Relaxed structures from a DFT study of interstitial P in InSe (R3m)

They can include metastable forms and reference structures, such as a clean host or a free molecule. Learned potentials proposed many of the starting structures, and made any amorphous part.

A periodic cell (In64PSe64, atomic moments summing to 0.5 μB), relaxed in r2SCAN+rVV10:
129
Lattice="-16.0767 0 0 -8.0384 -13.9229 0 -8.0384 -4.641 16.8348" pbc="T T T"
In -16.101 -13.928 2.746
In -18.114 -10.435 2.735
In -14.082 -10.447 2.723
In -10.047 -10.443 2.727
In -16.091 -6.954 2.745
In -12.061 -6.948 2.728
In -14.087 -3.462 2.739
In -10.053 -3.459 2.744
In -24.112 -13.911 2.768
In -20.103 -13.918 2.755
In -12.067 -13.925 2.751
In -22.112 -10.451 2.769
In -20.097 -6.956 2.779
In -8.038 -6.949 2.751
In -18.088 -3.482 2.779
In -6.037 -3.476 2.78
Se -20.1 -11.602 4.034
Se -16.102 -11.6 3.982
Se -12.063 -11.593 3.999
Se -8.054 -11.593 4.033
Se -18.084 -8.125 4.031
Se -14.069 -8.122 3.99
Se -10.055 -8.123 3.997
Se -6.039 -8.122 4.028
Se -16.073 -4.645 4.033
Se -12.07 -4.62 3.983
Se -8.059 -4.634 4.031
Se -4.025 -4.636 4.045
Se -14.071 -1.156 4.032
Se -10.06 -1.155 4.037
Se -2.016 -1.151 4.027
Se -6.044 -1.146 4.027
Se -14.213 -10.588 6.828
Se -12.006 -6.769 6.816
Se -9.968 -10.491 7.03
Se -24.127 -13.921 7.128
Se -20.103 -13.921 7.105
Se -12.064 -13.943 7.133
Se -18.098 -10.454 7.104
Se -22.111 -10.44 7.133
Se -20.08 -6.972 7.115
Se -8.035 -6.955 7.135
Se -18.075 -3.505 7.111
Se -14.069 -3.459 7.091
Se -10.043 -3.48 7.149
Se -6.019 -3.495 7.107
Se -16.079 -13.93 7.152
Se -16.02 -7.007 7.205
In -12.124 -9.244 7.709
In -22.104 -12.77 8.389
In -18.106 -12.756 8.388
In -10.065 -12.775 8.391
In -14.062 -12.727 8.377
In -15.999 -9.373 8.402
In -20.077 -9.292 8.389
In -8.037 -9.27 8.393
In -22.082 -5.806 8.39
In -18.065 -5.822 8.392
In -13.96 -5.813 8.368
In -10.086 -5.827 8.377
In -20.084 -2.353 8.386
In -16.069 -2.334 8.38
In -12.073 -2.311 8.383
In -8.02 -2.333 8.393
P -13.226 -8.61 9.819
In -28.132 -16.273 11.172
In -24.117 -16.251 11.164
In -16.068 -16.252 11.165
In -20.124 -16.236 11.169
In -26.155 -12.766 11.172
In -22.117 -12.765 11.173
In -18.116 -12.762 11.175
In -14.069 -12.724 11.184
In -16.051 -9.381 11.2
In -24.138 -9.263 11.174
In -20.1 -9.287 11.173
In -22.091 -5.801 11.175
In -18.078 -5.814 11.171
In -13.972 -5.819 11.165
In -10.093 -5.825 11.185
In -12.166 -9.229 11.968
Se -24.14 -13.92 12.428
Se -16.086 -13.931 12.411
Se -12.072 -13.942 12.43
Se -22.132 -10.436 12.429
Se -20.09 -6.969 12.449
Se -16.029 -6.996 12.358
Se -8.043 -6.949 12.433
Se -18.08 -3.495 12.445
Se -10.051 -3.475 12.408
Se -20.117 -13.925 12.453
Se -26.057 -10.491 12.545
Se -18.136 -10.464 12.476
Se -14.084 -3.46 12.452
Se -6.029 -3.489 12.452
Se -14.267 -10.61 12.765
Se -12.024 -6.718 12.761
Se -16.072 -16.25 15.526
Se -28.149 -16.249 15.527
Se -24.133 -16.245 15.525
Se -20.096 -16.25 15.517
Se -26.137 -12.758 15.53
Se -22.115 -12.758 15.517
Se -18.084 -12.761 15.516
Se -24.126 -9.276 15.53
Se -20.106 -9.272 15.53
Se -22.111 -5.792 15.528
Se -18.096 -5.798 15.511
Se -14.088 -5.799 15.548
Se -14.065 -12.784 15.57
Se -16.09 -9.271 15.55
Se -12.065 -9.278 15.581
Se -10.032 -5.796 15.568
In -32.14 -18.554 16.823
In -30.149 -15.104 16.824
In -26.142 -15.082 16.789
In -22.111 -15.086 16.774
In -18.084 -15.085 16.779
In -28.135 -11.619 16.83
In -24.12 -11.6 16.793
In -20.097 -11.601 16.78
In -16.085 -11.602 16.802
In -26.11 -8.114 16.83
In -22.117 -8.11 16.793
In -18.1 -8.104 16.8
In -14.092 -8.107 16.831
In -20.096 -4.643 16.8
In -16.101 -4.639 16.802
In -12.066 -4.638 16.801

A periodic cell (In64PSe64, charge -1), relaxed in r2SCAN+rVV10:
129
Lattice="-16.0767 0 0 -8.0384 -13.9229 0 -8.0384 -4.641 16.8348" pbc="T T T"
In -20.145 -13.903 0.024
In -16.064 -13.91 0.009
In -6.075 -10.41 0.028
In -8.046 -6.991 0.018
In -10.059 -3.506 0.018
In -20.086 -6.951 2.74
In -16.058 -6.961 2.736
In -18.078 -3.463 2.74
In -24.1 -13.891 2.764
In -20.098 -13.912 2.805
In -16.067 -13.917 2.792
In -12.057 -13.896 2.756
In -14.044 -10.452 2.761
In -22.11 -10.409 2.807
In -18.078 -10.442 2.753
In -10.05 -10.439 2.766
In -12.02 -6.956 2.755
In -8.014 -6.971 2.797
In -14.051 -3.467 2.762
In -10.037 -3.478 2.799
In -6.016 -3.472 2.756
Se -16.067 -11.587 4.041
Se -18.075 -8.113 4.007
Se -14.035 -8.123 3.991
Se -10.031 -8.128 4.049
Se -16.071 -4.639 4.005
Se -12.058 -4.642 4.045
Se -8.015 -4.635 4.046
Se -4.004 -4.634 4.015
Se -6.012 -1.159 4.041
Se -2.004 -1.136 3.999
Se -20.087 -11.583 4.051
Se -12.05 -11.598 4.062
Se -8.043 -11.583 4.055
Se -5.993 -8.094 4.073
Se -14.074 -1.157 4.052
Se -10.042 -1.154 4.059
Se -15.914 -7.093 6.816
Se -18.09 -3.289 6.838
Se -24.094 -13.819 7.02
Se -11.928 -7.016 7.002
Se -20.096 -13.928 7.114
Se -16.072 -13.929 7.115
Se -10.023 -10.435 7.123
Se -20.057 -6.949 7.117
Se -14.113 -3.501 7.128
Se -10.04 -3.489 7.109
Se -12.041 -13.94 7.178
Se -22.057 -10.406 7.154
Se -18.058 -10.434 7.172
Se -14.066 -10.433 7.171
Se -7.969 -6.948 7.152
Se -5.991 -3.47 7.176
In -17.878 -5.711 7.881
In -24.171 -16.148 8.332
In -13.979 -5.919 8.268
In -26.083 -12.754 8.399
In -22.107 -12.757 8.385
In -18.085 -12.782 8.393
In -14.061 -12.768 8.396
In -24.097 -9.277 8.403
In -20.049 -9.252 8.431
In -12.024 -9.267 8.401
In -16.06 -9.189 8.418
In -22.041 -5.787 8.434
In -10.025 -5.814 8.388
In -19.988 -2.37 8.423
In -12.084 -2.349 8.36
In -8.043 -2.321 8.393
P -17.007 -5.09 10.067
In -14.519 -5.842 10.99
In -24.339 -16.402 11.103
In -20.175 -16.291 11.142
In -28.07 -16.293 11.237
In -16.119 -16.247 11.177
In -26.098 -12.768 11.191
In -22.16 -12.806 11.174
In -18.114 -12.798 11.177
In -14.086 -12.766 11.166
In -24.133 -9.278 11.188
In -20.095 -9.279 11.216
In -16.109 -9.199 11.235
In -12.077 -9.212 11.19
In -22.121 -5.793 11.216
In -10.152 -5.822 11.175
In -18.06 -5.758 12.164
Se -14.182 -3.545 12.309
Se -24.132 -13.97 12.445
Se -20.131 -13.965 12.424
Se -12.076 -13.909 12.415
Se -22.121 -10.466 12.434
Se -18.097 -10.478 12.449
Se -14.08 -10.452 12.409
Se -10.072 -10.432 12.439
Se -12.189 -6.898 12.387
Se -8.087 -6.947 12.432
Se -10.1 -3.485 12.426
Se -6.058 -3.464 12.447
Se -16.096 -13.932 12.451
Se -20.265 -7.047 12.643
Se -26.215 -17.116 12.913
Se -15.91 -7.162 12.893
Se -20.112 -16.241 15.515
Se -16.091 -16.227 15.549
Se -26.136 -12.767 15.518
Se -22.104 -12.764 15.536
Se -18.086 -12.771 15.544
Se -14.087 -12.762 15.542
Se -24.117 -9.273 15.524
Se -12.076 -9.273 15.518
Se -10.063 -5.784 15.538
Se -28.198 -16.224 15.601
Se -24.108 -16.244 15.564
Se -20.097 -9.285 15.555
Se -16.099 -9.322 15.592
Se -22.128 -5.787 15.555
Se -18.113 -5.797 15.623
Se -14.076 -5.788 15.551
In -20.11 -18.544 16.81
In -16.097 -18.545 16.817
In -26.136 -15.078 16.801
In -22.097 -15.08 16.816
In -18.114 -15.091 16.81
In -24.123 -11.6 16.784
In -20.092 -11.61 16.809
In -12.065 -11.594 16.786
In -22.114 -8.117 16.809
In -14.077 -8.117 16.803
In -10.06 -8.115 16.787

A periodic cell (In24PSe24, charge -1), relaxed in r2SCAN+rVV10:
49
Lattice="-8.0384 2.3205 -8.4174 -2.0096 -8.1217 -8.4174 -10.048 1.1602 8.4174" pbc="T T T"
In -10.019 -5.834 -13.912
Se -10.072 -3.44 -12.737
Se -6.093 -5.614 -9.922
Se -10.079 -5.765 -9.679
Se -8.056 -2.332 -9.724
Se -12.104 -2.246 -9.66
In -16.206 -4.642 -8.463
In -10.068 -0.987 -8.51
In -4.147 -4.652 -8.41
In -12.108 -4.59 -8.45
In -8.048 -4.622 -8.442
In -6.092 -1.116 -8.449
In -16.052 -4.596 -5.695
In -12.045 -4.572 -5.681
In -8.018 -4.645 -5.663
In -6.04 -1.167 -5.665
In -14.05 -1.003 -5.687
In -10.009 -0.977 -5.735
In -4.069 -4.683 -5.623
In -11.977 2.322 -4.894
Se -12.027 -2.216 -4.489
Se -10.057 -5.778 -4.421
Se -14.036 -5.74 -4.41
Se -16.035 -2.272 -4.436
Se -8.058 -2.337 -4.432
Se -3.999 -2.315 -4.413
Se -5.9 1.135 -4.347
Se -6.061 -5.616 -4.156
Se -14.225 1.147 -4.148
Se -9.804 1.028 -3.979
Se -1.874 -1.245 -1.779
Se -6.277 -1.223 -1.602
Se -8.129 -4.628 -1.27
Se -14.107 -1.155 -1.254
Se -12.114 2.34 -1.281
Se -12.207 -4.721 -1.181
Se -10.122 -1.203 -1.215
Se -16.272 2.384 -1.18
In -4.09 -0.014 -0.845
In -6.102 -3.368 -0.05
In -8.049 -0.004 -0.07
In -10.167 -3.552 0.017
In -12.119 0.014 -0.002
In -0.49 -0.057 0.187
P -3.181 -0.635 1.303
In -7.963 0.023 2.72
In -10.067 -3.504 2.775
In -12.053 0.044 2.765
Se -10.004 -1.137 3.934

A periodic cell (In24PSe24, charge +1), relaxed in r2SCAN+rVV10:
49
Lattice="-8.0384 2.3205 -8.4174 -2.0096 -8.1217 -8.4174 -10.048 1.1602 8.4174" pbc="T T T"
In -10.126 -5.84 -14.105
Se -10.141 -3.539 -12.756
Se -10.076 -5.792 -9.774
Se -6.03 -5.787 -9.69
Se -12.057 -2.299 -9.709
Se -8.05 -2.3 -9.706
In -16.2 -4.423 -8.964
In -8.081 -4.637 -8.47
In -10.059 -1.087 -8.48
In -12.019 -4.599 -8.441
P -17.596 -3.276 -7.064
In -12.037 -4.58 -5.681
In -8.068 -4.619 -5.695
In -4.008 -4.605 -5.69
In -6.013 -1.159 -5.688
In -10.061 -1.069 -5.699
In -14.092 -1.136 -5.638
In -17.963 -1.369 -5.245
In -16.225 -4.399 -5.117
Se -14.095 -5.752 -4.468
Se -6.026 -5.8 -4.486
Se -8.061 -2.278 -4.464
Se -10.067 -5.777 -4.382
Se -12.037 -2.275 -4.417
Se -14.029 1.21 -4.415
Se -4.054 -2.331 -4.344
Se -6.162 1.096 -4.303
Se -10.107 1.156 -4.296
Se -15.857 -2.124 -3.893
Se -7.785 -4.48 -1.804
Se -2.045 -1.166 -1.454
Se -12.147 -4.696 -1.384
Se -16.197 2.26 -1.422
Se -14.002 -1.121 -1.296
Se -6.013 -1.148 -1.322
Se -12.071 2.336 -1.205
Se -10.038 -1.195 -1.126
In -9.908 -3.716 -0.49
In -16.051 -0.006 -0.051
In -3.977 -0.028 -0.075
In -6.047 -3.466 -0.045
In -14.054 -3.442 -0.044
In -0.078 -0.05 -0.043
In -7.962 0.051 -0.037
In -12.089 0.003 0.063
In -3.965 -0.018 2.704
In -7.965 0.06 2.719
In -12.133 -0.012 2.794
Se -10.009 -1.187 3.884

A periodic cell (In64PSe64, atomic moments summing to 0.5 μB), relaxed in r2SCAN+rVV10:
129
Lattice="-16.0767 0 0 -8.0384 -13.9229 0 -8.0384 -4.641 16.8348" pbc="T T T"
In -10.05 -10.472 -0.001
P -4.019 -1.324 1.556
In -20.099 -13.895 2.746
In -20.099 -6.928 2.749
In -18.092 -3.342 2.734
In -6.019 -3.325 2.718
In -24.153 -13.933 2.794
In -16.047 -13.928 2.78
In -22.092 -10.413 2.762
In -18.105 -10.411 2.761
In -14.09 -10.445 2.778
In -10.036 -10.44 2.782
In -12.06 -6.951 2.768
In -16.09 -6.928 2.762
In -8.033 -6.927 2.756
In -14.078 -3.493 2.767
In -10.047 -3.49 2.758
In -12.054 -13.977 3.684
Se -4.027 -4.571 3.945
Se -20.098 -11.584 4.041
Se -16.103 -11.594 4.032
Se -8.023 -11.593 4.033
Se -18.1 -8.095 4.034
Se -14.08 -8.116 4.022
Se -10.04 -8.112 4.025
Se -6.026 -8.096 4.031
Se -16.084 -4.634 4.035
Se -12.06 -4.639 4.041
Se -8.032 -4.624 4.014
Se -14.052 -1.15 4.004
Se -10.065 -1.15 3.999
Se -12.063 -11.444 4.186
Se -17.835 -1.248 4.388
Se -6.287 -1.235 4.373
Se -20.102 -13.914 7.115
Se -22.103 -10.445 7.117
Se -18.102 -10.442 7.124
Se -14.082 -10.444 7.127
Se -10.047 -10.441 7.126
Se -20.102 -6.967 7.095
Se -16.092 -6.971 7.112
Se -12.065 -6.963 7.104
Se -8.038 -6.97 7.103
Se -18.098 -3.498 7.14
Se -14.075 -3.477 7.1
Se -10.049 -3.479 7.099
Se -6.03 -3.502 7.14
Se -24.099 -13.905 7.159
Se -16.103 -13.903 7.158
Se -12.062 -13.921 7.174
In -18.115 -12.751 8.418
In -26.106 -12.744 8.42
In -22.086 -12.749 8.417
In -14.095 -12.746 8.421
In -20.105 -9.271 8.39
In -16.093 -9.284 8.391
In -12.065 -9.277 8.384
In -8.03 -9.282 8.384
In -22.105 -5.827 8.389
In -18.103 -5.822 8.393
In -14.079 -5.799 8.366
In -10.047 -5.801 8.364
In -20.102 -2.35 8.419
In -16.078 -2.326 8.388
In -12.061 -2.318 8.367
In -8.046 -2.324 8.387
In -10.04 -5.796 11.15
In -28.137 -16.244 11.204
In -24.128 -16.239 11.174
In -20.098 -16.233 11.153
In -16.074 -16.236 11.173
In -26.127 -12.757 11.204
In -22.095 -12.761 11.199
In -18.101 -12.761 11.199
In -14.075 -12.76 11.206
In -24.107 -9.298 11.165
In -20.102 -9.274 11.182
In -16.091 -9.298 11.171
In -12.066 -9.282 11.171
In -22.09 -5.807 11.17
In -18.11 -5.803 11.173
In -14.084 -5.797 11.151
Se -16.095 -6.971 12.411
Se -8.03 -6.972 12.408
Se -12.063 -6.949 12.416
Se -14.069 -3.477 12.424
Se -10.054 -3.477 12.427
Se -24.115 -13.927 12.457
Se -20.099 -13.938 12.468
Se -16.088 -13.928 12.463
Se -12.062 -13.923 12.466
Se -22.104 -10.443 12.461
Se -18.1 -10.442 12.461
Se -14.073 -10.434 12.458
Se -10.053 -10.429 12.452
Se -20.1 -6.962 12.469
Se -18.087 -3.487 12.458
Se -6.04 -3.489 12.451
Se -14.262 -5.868 15.263
Se -9.875 -5.87 15.272
Se -28.144 -16.236 15.523
Se -20.105 -16.216 15.497
Se -26.134 -12.757 15.526
Se -14.076 -12.759 15.527
Se -24.078 -9.318 15.494
Se -20.112 -9.308 15.521
Se -16.138 -9.324 15.492
Se -24.133 -16.254 15.559
Se -16.081 -16.259 15.567
Se -22.113 -12.797 15.56
Se -18.105 -12.801 15.555
Se -12.065 -9.233 15.602
Se -22.115 -5.808 15.567
Se -18.102 -5.809 15.563
In -12.07 -4.784 16.22
In -28.146 -18.551 16.806
In -26.147 -15.07 16.807
In -22.124 -15.115 16.83
In -14.062 -15.072 16.809
In -24.123 -11.605 16.809
In -20.105 -11.612 16.817
In -16.092 -11.611 16.805
In -12.065 -11.592 16.801
In -26.057 -8.077 16.771
In -22.105 -8.148 16.812
In -18.112 -8.149 16.804
In -14.159 -8.078 16.758
In -16.055 -4.67 16.804
In -8.082 -4.674 16.815

A periodic cell (In64PSe64, atomic moments summing to 0.5 μB), relaxed in r2SCAN+rVV10:
129
Lattice="-16.0767 0 0 -8.0384 -13.9229 0 -8.0384 -4.641 16.8348" pbc="T T T"
In -22.122 -10.441 2.741
In -18.089 -10.448 2.728
In -14.055 -10.443 2.731
In -16.073 -6.95 2.733
In -18.098 -3.465 2.747
In -24.108 -13.923 2.763
In -20.109 -13.934 2.751
In -16.073 -13.922 2.756
In -12.047 -13.912 2.779
In -10.046 -10.448 2.777
In -20.096 -6.957 2.752
In -12.05 -6.952 2.755
In -8.03 -6.959 2.784
In -14.061 -3.459 2.751
In -10.046 -3.474 2.784
In -6.023 -3.483 2.785
Se -20.109 -11.605 3.988
Se -16.072 -11.593 4.007
Se -12.063 -11.592 4.04
Se -8.036 -11.606 4.037
Se -18.077 -8.127 4.002
Se -14.068 -8.123 4.004
Se -10.05 -8.119 4.035
Se -6.015 -8.129 4.033
Se -16.079 -4.622 3.992
Se -12.065 -4.638 4.035
Se -8.039 -4.638 4.048
Se -4.009 -4.648 4.04
Se -6.028 -1.155 4.035
Se -2.002 -1.157 4.038
Se -10.049 -1.144 4.035
Se -14.067 -1.157 4.05
Se -18.222 -10.577 6.842
Se -16.034 -6.774 6.843
Se -24.126 -13.922 7.101
Se -20.09 -13.926 7.148
Se -16.082 -13.937 7.143
Se -12.078 -13.912 7.135
Se -22.143 -10.466 7.085
Se -14.017 -10.475 7.065
Se -10.073 -10.434 7.143
Se -12.054 -6.953 7.149
Se -8.027 -6.967 7.116
Se -10.041 -3.485 7.109
Se -6.016 -3.494 7.111
Se -18.088 -3.442 7.081
Se -20.051 -7.002 7.189
Se -14.067 -3.488 7.152
In -16.171 -9.227 7.777
In -24.129 -16.229 8.389
In -22.127 -12.764 8.388
In -14.086 -12.764 8.409
In -10.047 -12.768 8.393
In -18.079 -12.721 8.387
In -20.068 -9.383 8.36
In -12.07 -9.265 8.412
In -8.031 -9.287 8.387
In -22.088 -5.813 8.39
In -18 -5.784 8.352
In -14.105 -5.828 8.399
In -10.025 -5.796 8.395
In -12.046 -2.33 8.391
In -8.026 -2.348 8.394
In -4.013 -2.324 8.387
P -17.208 -8.621 9.932
In -17.971 -5.868 11.147
In -28.112 -16.261 11.175
In -20.074 -16.251 11.165
In -16.061 -16.268 11.182
In -24.131 -16.237 11.177
In -26.114 -12.768 11.183
In -22.116 -12.751 11.177
In -14.077 -12.77 11.195
In -18.073 -12.717 11.196
In -19.993 -9.363 11.156
In -24.09 -9.284 11.174
In -12.053 -9.261 11.197
In -22.082 -5.812 11.17
In -14.1 -5.824 11.211
In -10.018 -5.792 11.183
In -16.128 -9.239 12.076
Se -20.091 -13.932 12.414
Se -16.082 -13.941 12.444
Se -12.057 -13.931 12.441
Se -22.106 -10.444 12.444
Se -10.041 -10.437 12.438
Se -20.039 -7.002 12.356
Se -12.041 -6.943 12.448
Se -18.08 -3.489 12.445
Se -14.056 -3.467 12.419
Se -24.111 -13.925 12.459
Se -8.015 -6.966 12.45
Se -10.036 -3.481 12.462
Se -6.008 -3.496 12.45
Se -13.939 -10.513 12.596
Se -18.274 -10.611 12.786
Se -16.033 -6.697 12.796
Se -24.113 -16.252 15.511
Se -16.084 -16.251 15.53
Se -28.14 -16.249 15.524
Se -20.088 -16.249 15.528
Se -26.13 -12.763 15.518
Se -22.096 -12.76 15.519
Se -14.072 -12.769 15.54
Se -24.119 -9.275 15.528
Se -20.105 -9.264 15.549
Se -12.059 -9.275 15.539
Se -22.109 -5.801 15.513
Se -10.046 -5.793 15.535
Se -18.081 -12.791 15.572
Se -16.08 -9.284 15.581
Se -18.104 -5.796 15.552
Se -14.042 -5.79 15.576
In -20.071 -18.549 16.832
In -26.121 -15.088 16.778
In -22.102 -15.085 16.779
In -18.086 -15.11 16.83
In -14.074 -15.094 16.794
In -24.113 -11.603 16.781
In -20.096 -11.595 16.802
In -16.073 -11.628 16.832
In -12.054 -11.602 16.798
In -22.118 -8.105 16.805
In -18.11 -8.105 16.832
In -14.046 -8.112 16.832
In -10.047 -8.112 16.799
In -20.119 -4.639 16.806
In -16.08 -4.634 16.805
In -8.03 -4.644 16.805

A periodic cell (In24PSe24, atomic moments summing to 0.5 μB), relaxed in r2SCAN+rVV10:
49
Lattice="-8.0384 2.3205 -8.4174 -2.0096 -8.1217 -8.4174 -10.048 1.1602 8.4174" pbc="T T T"
In -10.05 -5.859 -14.086
Se -10.041 -3.502 -12.873
Se -10.262 -5.859 -10.036
Se -5.84 -5.855 -10.014
Se -8.037 -2.257 -9.783
Se -12.051 -2.307 -9.684
In -8.06 -4.747 -9.12
In -12.017 -4.656 -8.466
In -4.079 -4.644 -8.451
In -8.052 2.271 -8.451
In -16.079 -4.655 -8.435
In -10.049 -1.161 -8.432
P -8.039 -6.033 -7.014
In -11.996 -4.678 -5.662
In -16.084 -4.638 -5.664
In -14.064 -1.158 -5.654
In -10.052 -1.222 -5.661
In -6.003 -1.215 -5.653
In -4.076 -4.661 -5.644
In -8.02 -4.794 -4.866
Se -14.056 -5.831 -4.472
Se -14.066 1.209 -4.475
Se -12.066 -2.355 -4.392
Se -16.071 -2.318 -4.39
Se -4.007 -2.344 -4.359
Se -10.029 1.074 -4.398
Se -6.011 1.12 -4.4
Se -8.019 -2.268 -4.286
Se -10.274 -5.906 -4.063
Se -5.775 -5.93 -4.066
Se -8.029 -4.646 -1.288
Se -14.08 -1.176 -1.334
Se -10.076 -1.182 -1.35
Se -2.007 -1.199 -1.312
Se -16.063 2.283 -1.289
Se -12.08 -4.654 -1.233
Se -6.033 -1.106 -1.218
Se -12.058 2.296 -1.248
In -8.096 0.096 -0.063
In -10.055 -3.465 -0.035
In -6.028 -3.46 -0.013
In -12.064 -0.05 -0.04
In -16.058 -0.033 -0.021
In -3.991 0.11 -0.026
In -10.034 -3.478 2.735
In -12.054 -0.059 2.735
In -8.069 0.093 2.742
In -3.952 0.048 2.763
Se -10.054 -1.185 4.031

A periodic cell (In24PSe24, charge +1), relaxed in HSE06:
49
Lattice="-8.0384 2.3205 -8.4174 -2.0096 -8.1217 -8.4174 -10.048 1.1602 8.4174" pbc="T T T"
In -10.048 -5.786 -14.109
Se -9.972 -3.509 -12.806
Se -5.982 -5.784 -9.754
Se -10.013 -5.789 -9.717
Se -11.96 -2.315 -9.74
Se -7.943 -2.303 -9.685
In -12.029 -4.64 -8.472
In -7.994 -4.641 -8.451
In -15.989 -4.671 -8.42
In -9.966 -1.173 -8.432
P -5.792 -2.235 -6.243
In -3.892 -4.848 -5.812
In -14.098 -1.136 -5.75
In -12.006 -4.649 -5.687
In -7.904 -4.529 -5.681
In -10.126 -1.178 -5.654
In -16.009 -4.687 -5.641
Se -3.915 -2.35 -4.885
Se -9.989 -5.819 -4.478
Se -5.938 -5.8 -4.472
Se -16.057 -2.315 -4.465
Se -12.158 -2.324 -4.463
Se -13.999 -5.831 -4.397
Se -14.021 1.146 -4.444
Se -10.039 1.164 -4.439
In -6.574 -0.992 -4.203
Se -6.048 1.513 -4.163
Se -8.606 -2.579 -3.998
Se -13.883 -1.21 -1.457
Se -11.958 -4.708 -1.395
Se -5.977 -1.171 -1.389
Se -12.013 2.384 -1.39
Se -7.992 -4.706 -1.306
Se -9.97 -1.17 -1.346
Se -1.934 -1.193 -1.312
Se -15.983 2.264 -1.229
In -13.954 -3.504 -0.157
In -15.848 -0.093 -0.161
In -11.961 0.061 -0.188
In -10.008 -3.503 -0.09
In -5.973 -3.538 -0.111
In -8.013 0.013 -0.063
In -3.92 0.027 -0.101
In -18.02 3.467 -0.057
In -11.843 0.123 2.562
In -10.036 -3.498 2.692
In -7.968 0.004 2.718
In -4.015 -0.003 2.7
Se -10.008 -1.163 3.927

A periodic cell (In24PSe24, net moment 1 μB), relaxed in HSE06:
49
Lattice="-8.0384 2.3205 -8.4174 -2.0096 -8.1217 -8.4174 -10.048 1.1602 8.4174" pbc="T T T"
In -10.103 -5.784 -14.092
Se -10.005 -3.514 -12.725
Se -6.177 -5.943 -9.989
Se -10.056 -5.799 -9.735
Se -12.053 -2.304 -9.692
Se -7.987 -2.362 -9.608
In -16.09 -4.62 -8.463
In -12.027 -4.647 -8.457
In -7.958 -4.731 -8.42
In -10.021 -1.172 -8.427
P -5.217 -3.941 -7.02
In -16.123 -4.617 -5.691
In -12.062 -4.62 -5.686
In -14.089 -1.152 -5.664
In -10.047 -1.162 -5.657
In -5.942 -1.195 -5.688
In -8.036 -4.746 -5.634
In -4.149 -4.559 -4.87
Se -14.088 -5.77 -4.462
Se -7.997 -2.354 -4.499
Se -14.103 1.185 -4.465
Se -6.078 1.183 -4.464
Se -10.124 -5.795 -4.363
Se -16.114 -2.3 -4.424
Se -12.069 -2.31 -4.413
Se -10.075 1.164 -4.413
Se -6.233 -5.963 -4.09
Se -4.013 -2.054 -4.07
Se -14.007 -0.967 -1.606
Se -11.99 -4.668 -1.376
Se -8.06 -4.61 -1.285
Se -1.995 -1.174 -1.264
Se -10.072 -1.144 -1.279
Se -16.098 2.352 -1.281
Se -6.058 -1.151 -1.234
Se -12.053 2.315 -1.24
In -14.14 -3.426 -0.696
In -15.959 -0.028 -0.065
In -4.009 0.03 -0.05
In -12.069 -6.948 -0.024
In -6.046 -3.478 -0.018
In -10.062 -3.448 -0.022
In -12.11 -0.03 -0.025
In -8.076 0.041 -0.022
In -10.097 -3.444 2.76
In -12.127 -0.022 2.782
In -8.096 0.043 2.753
In -4.033 0.048 2.752
Se -10.083 -1.144 4.026

A periodic cell (In24PSe24, charge -1), relaxed in HSE06:
49
Lattice="-8.0384 2.3205 -8.4174 -2.0096 -8.1217 -8.4174 -10.048 1.1602 8.4174" pbc="T T T"
In -10.074 -5.816 -14.086
Se -9.989 -3.445 -12.926
Se -10.217 -5.915 -10.028
Se -5.877 -5.898 -9.995
Se -8.019 -2.402 -9.669
Se -12.01 -2.361 -9.626
In -8.072 -4.905 -8.924
In -16.082 -4.685 -8.44
In -11.947 -4.731 -8.439
In -4.158 -4.719 -8.386
In -10.002 -1.21 -8.394
In -6.027 -1.237 -8.384
In -8.039 2.25 -8.447
P -7.988 -5.932 -6.716
In -16.072 -4.597 -5.675
In -14.058 -1.071 -5.701
In -11.945 -4.657 -5.636
In -4.111 -4.651 -5.58
In -5.993 -1.168 -5.603
In -10.032 -1.105 -5.625
In -8.033 -4.69 -4.602
Se -14.04 1.288 -4.562
Se -14.054 -5.797 -4.503
Se -12.071 -2.294 -4.459
Se -10.11 1.22 -4.471
Se -16.047 -2.271 -4.447
Se -3.969 -2.303 -4.371
Se -6.007 1.191 -4.417
Se -8.022 -2.121 -4.204
Se -10.336 -5.861 -3.946
Se -5.732 -5.887 -3.936
Se -1.905 -1.295 -1.373
Se -10.171 -1.246 -1.428
Se -8.026 -4.663 -1.285
Se -6.005 -1.138 -1.284
Se -16.06 2.234 -1.255
Se -12.129 -4.666 -1.199
Se -14.103 -1.234 -1.246
Se -12.038 2.269 -1.195
In -8.179 -0.046 -0.151
In -10.081 -3.485 -0.055
In -6 -3.456 -0.051
In -3.879 -0.017 -0.125
In -12.073 -0.094 -0.009
In -4.088 0.326 2.618
In -7.855 0.394 2.578
In -9.992 -3.373 2.715
In -11.975 -0.049 2.763
Se -9.907 -1.086 3.94

A periodic cell (In24PSe24, charge -3), relaxed in HSE06:
49
Lattice="-8.0384 2.3205 -8.4174 -2.0096 -8.1217 -8.4174 -10.048 1.1602 8.4174" pbc="T T T"
In -10.015 -5.621 -13.93
Se -10.111 -3.285 -12.842
Se -8.139 -2.442 -9.932
Se -12.145 -2.483 -9.773
Se -10.057 -5.856 -9.669
Se -5.992 -5.807 -9.668
In -8.027 -4.618 -8.45
In -10.095 -1.292 -8.526
In -14.054 -1.23 -8.473
In -12.108 -4.747 -8.421
In -16.149 -4.8 -8.337
In -7.951 2.149 -8.267
P -4.997 -1.702 -6.79
In -4.098 -4.129 -5.77
In -9.796 -1.025 -5.769
In -6.952 -0.589 -5.84
In -12.008 -4.624 -5.659
In -8.013 -4.467 -5.667
In -13.985 -1.162 -5.697
In -16.128 -4.763 -5.555
Se -5.95 -5.674 -4.579
Se -9.982 -5.821 -4.482
Se -15.994 -2.325 -4.459
Se -11.926 -2.263 -4.546
Se -13.962 1.186 -4.468
Se -13.993 -5.774 -4.366
Se -10.082 1.265 -4.412
Se -8.2 -2.436 -4.111
Se -6.071 1.358 -4.129
Se -3.605 -2.418 -3.892
Se -13.758 -1.384 -1.659
Se -16.074 2.296 -1.373
Se -11.93 -4.849 -1.299
Se -5.993 -1.23 -1.343
Se -8.026 -4.781 -1.21
Se -10.073 -1.213 -1.215
Se -1.911 -1.195 -1.224
Se -12.13 2.136 -1.13
In -15.943 -0.253 -0.618
In -13.886 -3.546 -0.081
In -8.022 -0.094 -0.071
In -3.989 -0.047 -0.09
In -10.038 -3.554 -0.021
In -12.253 -0.188 0.198
In -7.939 -0.006 2.69
In -3.965 0.096 2.675
In -10.034 -3.501 2.769
In -11.993 -0.099 2.985
Se -9.795 -1.211 4.048
